Relaxed structures: Sn3SeS5

A uniaxial stress strained Sn3SeS5 along [11-20]. Positive strain is tensile. Indices refer to the conventional cell of the ordered crystal (R3). On the hexagonal axes of the simpler crystal in which S and Se aren't told apart, [11-20] is of the type <10-10>. The atoms and the rest of the lattice relaxed, so that the only stress is the imposed one.

Sn3SeS5 (R3), relaxed in LDA (CP2K):
{"group": "R3", "cell": {"a": 6.345, "c": 17.04}, "sites": [["S", "3a", 0, 0, 0.4175], ["S", "3a", 0, 0, 0.751], ["S", "9b", 0.0017, 0.334, 0.5803], ["Se", "3a", 0, 0, 0.093], ["Sn", "9b", 0.0001, 0.6635, 0.9992]]}

Sn3SeS5 (R3), -0.75% uniaxial strain along [11-20], relaxed in r2SCAN+D3(BJ) (our DFT code):
9
Lattice="3.1649 -1.8463 6.0262 -0.0033 3.6928 6.0281 -3.1714 -1.8462 6.0298" pbc="T T T"
Se -0.001 0 1.595
S -0.004 0.001 7.468
S 1.043 -1.851 10.579
S -2.119 0.008 10.581
S 1.057 1.843 10.579
Sn -1.072 -1.829 12.041
Sn 2.096 -0.017 12.039
Sn -1.043 1.846 12.041
S -0.007 0 13.498

Sn3SeS5 (R3), -0.75% uniaxial strain along [11-20], relaxed in rVV10 (our DFT code):
9
Lattice="3.2408 -1.8895 5.9059 -0.0016 3.7789 5.9067 -3.244 -1.8895 5.9076" pbc="T T T"
Se -0.001 0 1.63
S -0.002 0 7.372
S 1.069 -1.893 10.307
S -2.164 0.009 10.308
S 1.085 1.884 10.308
Sn -1.095 -1.869 11.798
Sn 2.147 -0.021 11.797
Sn -1.061 1.889 11.797
S -0.003 0 13.283

Sn3SeS5 (R3), -0.75% uniaxial strain along [11-20], relaxed in HSE06+D3(BJ) (our DFT code):
9
Lattice="3.1328 -1.8246 5.8011 -0.0041 3.6594 5.8066 -3.141 -1.8246 5.8055" pbc="T T T"
Se -0.001 -0.001 1.582
S -0.005 0.003 7.234
S 1.029 -1.825 10.141
S -2.099 0.017 10.144
S 1.046 1.83 10.144
Sn -1.063 -1.804 11.593
Sn 2.074 -0.01 11.591
Sn -1.034 1.835 11.595
S -0.009 0.006 13.042

Sn3SeS5 (R3), -1.5% uniaxial strain along [11-20], relaxed in r2SCAN+D3(BJ) (our DFT code):
9
Lattice="3.1364 -1.8493 6.0357 -0.0078 3.701 6.0408 -3.1521 -1.8492 6.0443" pbc="T T T"
Se -0.001 0 1.599
S -0.009 0.002 7.484
S 1.026 -1.853 10.598
S -2.112 0.01 10.603
S 1.041 1.848 10.6
Sn -1.072 -1.831 12.066
Sn 2.072 -0.016 12.062
Sn -1.045 1.852 12.067
S -0.016 0.001 13.526

Sn3SeS5 (R3), -1.5% uniaxial strain along [11-20], relaxed in rVV10 (our DFT code):
9
Lattice="3.2134 -1.8928 5.9208 -0.0044 3.7866 5.9235 -3.2223 -1.8928 5.9257" pbc="T T T"
Se -0.001 0 1.634
S -0.006 0.001 7.392
S 1.055 -1.895 10.336
S -2.153 0.009 10.339
S 1.072 1.888 10.338
Sn -1.092 -1.872 11.832
Sn 2.126 -0.02 11.829
Sn -1.059 1.893 11.831
S -0.01 0 13.319

Sn3SeS5 (R3), -1.5% uniaxial strain along [11-20], relaxed in HSE06+D3(BJ) (our DFT code):
9
Lattice="3.1035 -1.8299 5.811 -0.0097 3.6651 5.8177 -3.1229 -1.8299 5.8213" pbc="T T T"
Se -0.002 0 1.586
S -0.011 0.002 7.25
S 1.011 -1.832 10.161
S -2.094 0.013 10.167
S 1.028 1.83 10.164
Sn -1.066 -1.811 11.619
Sn 2.047 -0.014 11.614
Sn -1.039 1.835 11.62
S -0.021 0.002 13.07

Sn3SeS5 (R3), -2.25% uniaxial strain along [11-20], relaxed in r2SCAN+D3(BJ) (our DFT code):
9
Lattice="3.1062 -1.8541 6.045 -0.0142 3.7079 6.0526 -3.1345 -1.8541 6.0604" pbc="T T T"
Se -0.002 0 1.602
S -0.016 0.001 7.499
S 1.006 -1.859 10.618
S -2.109 0.008 10.626
S 1.02 1.85 10.621
Sn -1.076 -1.837 12.092
Sn 2.044 -0.018 12.084
Sn -1.05 1.854 12.092
S -0.03 -0.002 13.554

Sn3SeS5 (R3), -2.25% uniaxial strain along [11-20], relaxed in rVV10 (our DFT code):
9
Lattice="3.1846 -1.8966 5.9341 -0.0088 3.7946 5.9393 -3.2022 -1.8966 5.9437" pbc="T T T"
Se -0.002 0 1.638
S -0.011 0.002 7.411
S 1.039 -1.899 10.363
S -2.145 0.009 10.368
S 1.056 1.893 10.366
Sn -1.091 -1.875 11.865
Sn 2.102 -0.02 11.858
Sn -1.06 1.898 11.863
S -0.019 0 13.354

Sn3SeS5 (R3), -2.25% uniaxial strain along [11-20], relaxed in HSE06+D3(BJ) (our DFT code):
9
Lattice="3.0719 -1.8353 5.8195 -0.0177 3.671 5.829 -3.1072 -1.8353 5.8382" pbc="T T T"
Se -0.002 0 1.59
S -0.02 0.001 7.266
S 0.988 -1.839 10.18
S -2.094 0.01 10.19
S 1.004 1.831 10.183
Sn -1.073 -1.818 11.645
Sn 2.016 -0.017 11.635
Sn -1.047 1.836 11.645
S -0.037 -0.001 13.098

Sn3SeS5 (R3), -2.25% uniaxial strain along [11-20], relaxed in LDA (CP2K):
9
Lattice="3.0888 -1.8409 5.7305 -0.0122 3.6818 5.7368 -3.1131 -1.8408 5.743" pbc="T T T"
Se -0.003 -0.001 1.595
S -0.015 0.001 7.182
S 1.003 -1.844 9.989
S -2.089 0.008 9.995
S 1.02 1.836 9.991
Sn -1.067 -1.823 11.463
Sn 2.035 -0.018 11.455
Sn -1.039 1.841 11.461
S -0.027 -0.001 12.921

Sn3SeS5 (R3), -2.25% uniaxial strain along [11-20], other dimensions held, relaxed in r2SCAN+D3(BJ) (our DFT code):
9
Lattice="3.1203 -1.843 6.0158 0 3.686 6.0158 -3.1203 -1.843 6.0158" pbc="T T T"
Se -0.004 0 1.604
S -0.004 0.001 7.465
S 1.036 -1.848 10.545
S -2.078 0.008 10.545
S 1.051 1.839 10.547
Sn -1.048 -1.826 12.016
Sn 2.072 -0.017 12.016
Sn -1.022 1.843 12.016
S -0.003 -0.001 13.483

Sn3SeS5 (R3), -2.25% uniaxial strain along [11-20], other dimensions held, relaxed in rVV10 (our DFT code):
9
Lattice="3.1934 -1.8861 5.8897 0 3.7723 5.8897 -3.1934 -1.8861 5.8897" pbc="T T T"
Se -0.003 0 1.638
S -0.003 0.001 7.363
S 1.057 -1.889 10.265
S -2.126 0.009 10.265
S 1.075 1.88 10.267
Sn -1.074 -1.866 11.765
Sn 2.119 -0.02 11.763
Sn -1.043 1.886 11.762
S -0.003 -0.001 13.257

Sn3SeS5 (R3), -2.25% uniaxial strain along [11-20], other dimensions held, relaxed in HSE06+D3(BJ) (our DFT code):
9
Lattice="3.0895 -1.8248 5.7916 0 3.6496 5.7916 -3.0895 -1.8248 5.7916" pbc="T T T"
Se -0.004 0 1.591
S -0.005 0.001 7.231
S 1.024 -1.829 10.107
S -2.056 0.01 10.107
S 1.042 1.82 10.109
Sn -1.038 -1.808 11.568
Sn 2.052 -0.017 11.567
Sn -1.012 1.825 11.567
S -0.004 -0.001 13.026
